Relaxed structures: Ti4NiCu

In Ti4NiCu, every Ni atom was replaced by Rh or Au. Each began in the structure of Ti4NiCu, and the atoms and the lattice relaxed within its symmetry.

Ti4AuCu (P4/mmm), relaxed in PBEsol:
{"group": "P4/mmm", "cell": {"a": 2.934, "c": 10.939}, "sites": [["Au", "1a", 0, 0, 0], ["Cu", "1d", 0.5, 0.5, 0.5], ["Ti", "2g", 0, 0, 0.3465], ["Ti", "2h", 0.5, 0.5, 0.1771]]}

Ti4AuCu (P4/mmm), held on the lattice of Ti4NiCu, relaxed in r2SCAN:
{"group": "P4/mmm", "cell": {"a": 2.962, "c": 10.147}, "sites": [["Au", "1a", 0, 0, 0], ["Cu", "1d", 0.5, 0.5, 0.5], ["Ti", "2g", 0, 0, 0.3478], ["Ti", "2h", 0.5, 0.5, 0.1774]]}

Ti4AuCu (P4/mmm), held on the lattice of Ti4NiCu, relaxed in PBEsol:
{"group": "P4/mmm", "cell": {"a": 2.941, "c": 10.048}, "sites": [["Au", "1a", 0, 0, 0], ["Cu", "1d", 0.5, 0.5, 0.5], ["Ti", "2g", 0, 0, 0.3478], ["Ti", "2h", 0.5, 0.5, 0.1779]]}
